VIrRh (P63/mmc)

VIrRh was built from VIrCo (P63/mmc) by replacing Co by Rh.

We optimised the atoms and lattice with plane-wave r2SCAN in our DFT code, keeping the symmetry. We then ran all-electron PBEsol+SOC (FLEUR) on the result. For comparison we relaxed it with the hybrid HSE06 (our DFT code) and PBEsol (our DFT code).

Computing times, on virtual CPUs of a shared AMD EPYC server
Method | k-points | One run
r2SCAN (our DFT code) | 10×10×7 | 29 s on 1 CPU
PBEsol (our DFT code) | 10×10×7 | 23 s on 1 CPU
PBEsol+SOC (FLEUR) | 10×10×7 | not given
mBEEF (VASP) | 10×10×7 | not given
r2SCAN (our DFT code, second run) | 10×10×7 | 24 s on 1 CPU
HSE06 (our DFT code) | 8×8×6 | 69 s on 4 CPUs
One run is the wall time to compute the 6-atom cell from scratch, at fixed geometry with those k-points, plus any analysis of its bands, orbitals and charges, which differs between methods.

HSE06 tends to make a metal's bands too wide and its moments too large, so a GGA is often nearer to measurement. The density of states is a broadened average over interpolated bands, and can be 20% or more from the value at the Fermi level itself.

data_VIrRh
_symmetry_space_group_name_H-M 'P63/mmc'
_symmetry_Int_Tables_number 194
_cell_length_a 4.213
_cell_length_b 4.213
_cell_length_c 5.334
_cell_angle_alpha 90
_cell_angle_beta 90
_cell_angle_gamma 120
loop_
_atom_site_label
_atom_site_fract_x
_atom_site_fract_y
_atom_site_fract_z
V1 0.3333 0.6667 0.25
Rh1 0.6667 0.3333 0.25
Ir1 0 0 0

Property | r2SCAN | HSE06 | PBEsol | PBEsol+SOC
Formation energy (eV/atom) | −0.444 | −0.527 | −0.398 | n/a
Volume per atom (Å³) | 13.67 | 13.45 | 13.48 | n/a
Bulk modulus (GPa) | n/a | 312 | 301 | n/a
Density of states at E_F (states/eV per atom) | 0.78 | 0.50 | 0.84 | 0.89
Shear modulus (GPa) | n/a | 146 | 133 | n/a
Debye temperature from elasticity (K) | n/a | 447 | 427 | n/a

It has no band gap in r2SCAN, and the states at the Fermi level are mainly V d and Ir d. It has none in HSE06 either. The machine-learned potential SevenNet-0 disagrees on the shear modulus, giving 42 GPa.

At 0 K, r2SCAN finds no imaginary vibration at the zone centre, though the machine-learned potential SevenNet-0 finds it unstable, with imaginary vibration at the zone centre (down to 27i cm⁻¹).